Relaxed structures: BiI

The crystal structure of BiI was changed from C2/m to zinc blende, rocksalt or wurtzite. The composition was held, and the atoms and the lattice relaxed within each structure's symmetry.

BiI (C2/m), relaxed in r2SCAN+rVV10 (our DFT code):
{"group": "C2/m", "cell": {"a": 14.617, "b": 4.374, "c": 20.177, "beta": 93.36}, "sites": [["Bi", "4i", 0.0006, 0, 0.8953], ["Bi", "4i", 0.0517, 0, 0.2537], ["Bi", "4i", 0.1936, 0.5, 0.2448], ["Bi", "4i", 0.2413, 0.5, 0.3945], ["I", "4i", 0.1054, 0, 0.4392], ["I", "4i", 0.1156, 0.5, 0.6339], ["I", "4i", 0.1352, 0.5, 0.0594], ["I", "4i", 0.1379, 0.5, 0.8532]]}

BiI (F-43m), unstable to distortion according to a learned potential, relaxed in r2SCAN+D3(BJ) (our DFT code):
{"group": "F-43m", "cell": {"a": 7.453}, "sites": [["Bi", "4a", 0, 0, 0], ["I", "4d", 0.25, 0.25, 0.75]]}

BiI (F-43m), unstable to distortion according to a learned potential, relaxed in r2SCAN+rVV10 (our DFT code):
{"group": "F-43m", "cell": {"a": 7.44}, "sites": [["Bi", "4a", 0, 0, 0], ["I", "4d", 0.25, 0.25, 0.75]]}

BiI (F-43m), unstable to distortion according to a learned potential, relaxed in LDA (CP2K):
{"group": "F-43m", "cell": {"a": 7.362}, "sites": [["Bi", "4a", 0, 0, 0], ["I", "4d", 0.25, 0.25, 0.75]]}

BiI (Fm-3m), unstable to distortion according to a learned potential, relaxed in r2SCAN+D3(BJ) (our DFT code):
{"group": "Fm-3m", "cell": {"a": 6.67}, "sites": [["Bi", "4a", 0, 0, 0], ["I", "4b", 0, 0, 0.5]]}

BiI (Fm-3m), unstable to distortion according to a learned potential, relaxed in r2SCAN+rVV10 (our DFT code):
{"group": "Fm-3m", "cell": {"a": 6.666}, "sites": [["Bi", "4a", 0, 0, 0], ["I", "4b", 0, 0, 0.5]]}

BiI (Fm-3m), unstable to distortion according to a learned potential, relaxed in LDA (CP2K):
{"group": "Fm-3m", "cell": {"a": 6.601}, "sites": [["Bi", "4a", 0, 0, 0], ["I", "4b", 0, 0, 0.5]]}

BiI (P63/mmc), unstable to distortion according to a learned potential, relaxed in r2SCAN+D3(BJ) (our DFT code):
{"group": "P6_3/mmc", "cell": {"a": 5.811, "c": 6.341}, "sites": [["Bi", "2d", "1/3", "2/3", 0.75], ["I", "2c", "1/3", "2/3", 0.25]]}

BiI (P63/mmc), unstable to distortion according to a learned potential, relaxed in r2SCAN+rVV10 (our DFT code):
{"group": "P6_3/mmc", "cell": {"a": 5.802, "c": 6.336}, "sites": [["Bi", "2d", "1/3", "2/3", 0.75], ["I", "2c", "1/3", "2/3", 0.25]]}

BiI (P63/mmc), unstable to distortion according to a learned potential, relaxed in LDA (CP2K):
{"group": "P6_3/mmc", "cell": {"a": 5.74, "c": 6.281}, "sites": [["Bi", "2d", "1/3", "2/3", 0.75], ["I", "2c", "1/3", "2/3", 0.25]]}
